Crystal record: Zr5SSe9 (P3m1)

Zr5SSe9 was derived from Sn5SSe9 (P3m1; itself made from SnSe2 by substitution) by replacing Sn by Zr.

How was it computed?
Structure relaxed by PBE+D3(BJ) in the program VASP. Also run on that structure: the hybrid HSE06 (VASP).

Computing times, on virtual CPUs of a shared server
Method | k-points | One run
PBE+D3(BJ) (VASP) | 8×8×1 | 6 min on 1 CPU
HSE06 (VASP) | 4×4×1 | 4.5 min on 8 CPUs
One run is the wall time to compute the 15-atom cell from scratch, at fixed geometry with those k-points, plus any analysis of its bands, orbitals and charges, which differs between methods.

The formation energy's elemental references include the S8 molecule.

Where are the atoms?
The crystal is trigonal, P3m1 (No. 156), with a = 3.729 Å, c = 30.009 Å. Its sites are S 1a (0, 0, 0.2501); Se 1a (0, 0, 0.8537), 1b (1/3, 2/3, 0.9481), 1a (0, 0, 0.6525), 1b (1/3, 2/3, 0.7469), 1a (0, 0, 0.4513), 1b (1/3, 2/3, 0.5457), 1b (1/3, 2/3, 0.3445), 1a (0, 0, 0.0549), 1b (1/3, 2/3, 0.1496); Zr 1c (2/3, 1/3, 0.0015), 1c (2/3, 1/3, 0.8003), 1c (2/3, 1/3, 0.5991), 1c (2/3, 1/3, 0.3978), 1c (2/3, 1/3, 0.2039).

What does the calculation predict?
Property | PBE+D3(BJ) | HSE06
Band gap (eV) | 0.08 | 0.68
Formation energy (eV/atom) | −1.373 | n/a
Volume per atom (Å³) | 24.09 | n/a

The hybrid HSE06@PBE in the program GPAW has no result, as it needs a gap in the underlying bands, and they have none.